Relaxed structures: Sb2Te

In Sb2Te at 6 GPa, every Sb atom was replaced by As or Bi. Each began in the structure of Sb2Te, and the atoms and the lattice relaxed at 6 GPa within its symmetry.

Sb2Te (Cmce), at 6 GPa, relaxed in PBEsol (VASP):
{"group": "Cmce", "cell": {"a": 4.338, "b": 12.899, "c": 11.261}, "sites": [["Sb", "8f", 0, 0.0005, 0.127], ["Sb", "8f", 0, 0.1599, 0.3712], ["Te", "8f", 0, 0.1691, 0.6243]]}

As2Te (Cmce), at 6 GPa, relaxed in PBEsol (VASP):
{"group": "Cmce", "cell": {"a": 3.968, "b": 12.12, "c": 10.575}, "sites": [["As", "8f", 0, 0.0072, 0.1177], ["As", "8f", 0, 0.1527, 0.3735], ["Te", "8f", 0, 0.1675, 0.622]]}

Bi2Te (Cmce), at 6 GPa, relaxed in PBEsol (VASP):
{"group": "Cmce", "cell": {"a": 4.46, "b": 13.37, "c": 11.589}, "sites": [["Bi", "8f", 0, 0.0046, 0.8698], ["Bi", "8f", 0, 0.1631, 0.3692], ["Te", "8f", 0, 0.1698, 0.6234]]}
